Computed properties of BeTiCTe (R3m)

This crystal was derived from BeSnCTe (R3m; itself made from GaAs by substitution) by replacing Sn by Ti.

How was it computed?
Structure relaxed by rev-vdW-DF2 in the program Quantum ESPRESSO.

Computing times, on virtual CPUs of a shared server
Method | k-points | One run
rev-vdW-DF2 (Quantum ESPRESSO) | 13×13×13 | 2 min on 8 CPUs
One run is the wall time to compute the 4-atom cell from scratch, at fixed geometry with those k-points, plus any analysis of its bands, orbitals and charges, which differs between methods.

The cell's proportions changed by 35% as it relaxed. The density of states is a broadened average over interpolated bands, and can be 20% or more from the value at the Fermi level itself. The formation energy's elemental references include diamond-cubic C. The Fermi velocity is from interpolated bands, which at times puts it 10 to 20% too low.

Where are the atoms?
data_BeTiCTe
_symmetry_space_group_name_H-M 'R3m'
_symmetry_Int_Tables_number 160
_cell_length_a 3.341
_cell_length_b 3.341
_cell_length_c 19.251
_cell_angle_alpha 90
_cell_angle_beta 90
_cell_angle_gamma 120
loop_
_atom_site_label
_atom_site_fract_x
_atom_site_fract_y
_atom_site_fract_z
Be1 0 0 0.972
C1 0 0 0.636
Ti1 0 0 0.5391
Te1 0 0 0.1028

What does the calculation predict?
Method | Formation energy (eV/atom) | Volume per atom (Å³) | Density of states at E_F (states/eV per atom) | Mean Fermi velocity (10⁵ m/s)
rev-vdW-DF2 | 0.244 | 15.51 | 0.69 | 3.2

It has no band gap in rev-vdW-DF2, and the states at the Fermi level are mainly Ti d and Te p.

What is known of its stability?
In rev-vdW-DF2 it is unstable against its elements.